Relaxed structures: ZrTaSiGe

Hydrostatic pressure was applied to ZrTaSiGe. The atoms and the lattice relaxed at each pressure.

ZrTaSiGe (Pmm2), unstable to distortion according to a learned potential, relaxed in PBE (GPAW):
{"group": "Pmm2", "cell": {"a": 3.752, "b": 7.707, "c": 4.856}, "sites": [["Ge", "2g", 0, 0.2568, 0.5331], ["Si", "2h", 0.5, 0.2594, 0.029], ["Ta", "1b", 0, 0.5, 0.0811], ["Ta", "1d", 0.5, 0.5, 0.5861], ["Zr", "1a", 0, 0, 0.0564], ["Zr", "1c", 0.5, 0, 0.558]]}

ZrTaSiGe (Pmm2), unstable to distortion according to a learned potential, relaxed in MS2 (VASP):
{"group": "Pmm2", "cell": {"a": 3.727, "b": 7.661, "c": 4.798}, "sites": [["Ge", "2g", 0, 0.258, 0.5339], ["Si", "2h", 0.5, 0.2608, 0.0302], ["Ta", "1b", 0, 0.5, 0.0814], ["Ta", "1d", 0.5, 0.5, 0.5852], ["Zr", "1a", 0, 0, 0.0549], ["Zr", "1c", 0.5, 0, 0.5562]]}

ZrTaSiGe (Pmm2), at 4 GPa, relaxed in PBE (GPAW):
{"group": "Pmm2", "cell": {"a": 3.736, "b": 7.644, "c": 4.775}, "sites": [["Ge", "2g", 0, 0.2564, 0.5379], ["Si", "2h", 0.5, 0.2591, 0.0349], ["Ta", "1b", 0, 0.5, 0.0753], ["Ta", "1d", 0.5, 0.5, 0.5785], ["Zr", "1a", 0, 0, 0.0529], ["Zr", "1c", 0.5, 0, 0.5538]]}

ZrTaSiGe (Pmm2), at 4 GPa, relaxed in MS2 (VASP):
{"group": "Pmm2", "cell": {"a": 3.712, "b": 7.604, "c": 4.721}, "sites": [["Ge", "2g", 0, 0.2576, 0.5382], ["Si", "2h", 0.5, 0.2605, 0.0356], ["Ta", "1b", 0, 0.5, 0.0751], ["Ta", "1d", 0.5, 0.5, 0.5778], ["Zr", "1a", 0, 0, 0.0524], ["Zr", "1c", 0.5, 0, 0.5531]]}

ZrTaSiGe (Pmm2), at 8 GPa, relaxed in PBE (GPAW):
{"group": "Pmm2", "cell": {"a": 3.716, "b": 7.598, "c": 4.704}, "sites": [["Ge", "2g", 0, 0.2562, 0.5421], ["Si", "2h", 0.5, 0.2589, 0.0402], ["Ta", "1b", 0, 0.5, 0.0677], ["Ta", "1d", 0.5, 0.5, 0.5697], ["Zr", "1a", 0, 0, 0.0518], ["Zr", "1c", 0.5, 0, 0.5523]]}

ZrTaSiGe (Pmm2), at 8 GPa, relaxed in MS2 (VASP):
{"group": "Pmm2", "cell": {"a": 3.694, "b": 7.56, "c": 4.655}, "sites": [["Ge", "2g", 0, 0.2573, 0.5421], ["Si", "2h", 0.5, 0.2603, 0.0404], ["Ta", "1b", 0, 0.5, 0.0683], ["Ta", "1d", 0.5, 0.5, 0.5702], ["Zr", "1a", 0, 0, 0.0511], ["Zr", "1c", 0.5, 0, 0.5515]]}

ZrTaSiGe (Pmm2), at 16 GPa, relaxed in PBE (GPAW):
{"group": "Pmm2", "cell": {"a": 3.679, "b": 7.519, "c": 4.593}, "sites": [["Ge", "2g", 0, 0.2557, 0.5497], ["Si", "2h", 0.5, 0.2584, 0.0493], ["Ta", "1b", 0, 0.5, 0.0533], ["Ta", "1d", 0.5, 0.5, 0.5535], ["Zr", "1a", 0, 0, 0.0506], ["Zr", "1c", 0.5, 0, 0.5506]]}

ZrTaSiGe (Pmm2), at 16 GPa, relaxed in MS2 (VASP):
{"group": "Pmm2", "cell": {"a": 3.658, "b": 7.488, "c": 4.549}, "sites": [["Ge", "2g", 0, 0.2568, 0.5512], ["Si", "2h", 0.5, 0.2598, 0.0512], ["Ta", "1b", 0, 0.5, 0.0499], ["Ta", "1d", 0.5, 0.5, 0.5498], ["Zr", "1a", 0, 0, 0.0508], ["Zr", "1c", 0.5, 0, 0.5508]]}
